Relaxed structures: RuSbTe

Films of RuSbTe with (001) faces were cut to different thicknesses. Each has the bulk's composition, and bare surfaces. Indices refer to the conventional cell of the ordered crystal (P21/c). The in-plane lattice was held at the bulk's, and all atoms relaxed.

RuSbTe (P21/c), relaxed in PBEsol (VASP):
{"group": "P2_1/c", "cell": {"a": 6.6, "b": 6.514, "c": 6.662, "beta": 114.38}, "sites": [["Ru", "4e", 0.2776, 0.0004, 0.2955], ["Sb", "4e", 0.1403, 0.1417, 0.8833], ["Te", "4e", 0.3465, 0.6358, 0.182]]}

The (001) surface of RuSbTe (P21/c), 6.1 Å film, relaxed in PBEsol (VASP):
12
Lattice="6.5993 0 0 0 6.5131 0 0 0 17.654" pbc="T T F"
Te 2.051 4.102 6.762
Sb 5.44 5.47 6.9
Ru 4.345 3.321 7.586
Ru 1.076 6.356 7.65
Te 3.431 0.892 7.672
Sb 0.097 2.214 7.789
Sb 3.748 4.299 9.865
Ru 2.769 0.157 10.004
Te 0.414 5.621 9.982
Ru 6.099 3.192 10.068
Sb 5.004 1.043 10.754
Te 1.794 2.412 10.892

The (001) surface of RuSbTe (P21/c), 9.1 Å film, relaxed in PBEsol (VASP):
18
Lattice="6.5993 0 0 0 6.5131 0 0 0 20.6891" pbc="T T F"
Te 2.305 4.14 6.838
Sb 5.69 5.52 6.873
Ru 4.634 3.323 7.652
Ru 1.351 6.434 7.695
Te 3.72 0.895 7.835
Sb 0.365 2.29 7.898
Sb 3.869 4.28 9.809
Te 0.497 5.627 9.877
Ru 2.862 0.022 10.349
Ru 6.205 3.279 10.34
Te 1.97 2.371 10.812
Sb 5.198 1.024 10.88
Sb 2.103 5.546 12.791
Te 5.347 4.152 12.854
Ru 4.433 0.066 13.038
Ru 1.116 3.178 12.995
Sb 3.377 2.264 13.816
Te 0.163 0.884 13.851

The (001) surface of RuSbTe (P21/c), 12.1 Å film, relaxed in PBEsol (VASP):
24
Lattice="6.5993 0 0 0 6.5131 0 0 0 23.7242" pbc="T T F"
Te 1.869 4.153 6.815
Sb 5.392 5.55 6.832
Ru 4.231 3.338 7.267
Te 3.366 0.942 7.649
Ru 0.995 6.439 7.682
Sb 6.526 2.311 7.987
Sb 3.972 4.213 9.631
Te 0.438 5.611 9.963
Ru 2.838 0.014 10.071
Ru 6.232 3.249 10.617
Te 2.045 2.376 10.758
Sb 5.096 0.924 11.138
Sb 2.594 5.589 12.586
Te 5.645 4.137 12.967
Ru 1.458 3.264 13.107
Ru 4.852 6.499 13.653
Te 0.653 0.902 13.761
Sb 3.718 2.3 14.093
Sb 1.164 4.202 15.738
Ru 0.095 0.074 16.042
Te 4.323 5.572 16.075
Ru 3.459 3.175 16.458
Sb 2.298 0.964 16.892
Te 5.821 2.36 16.909
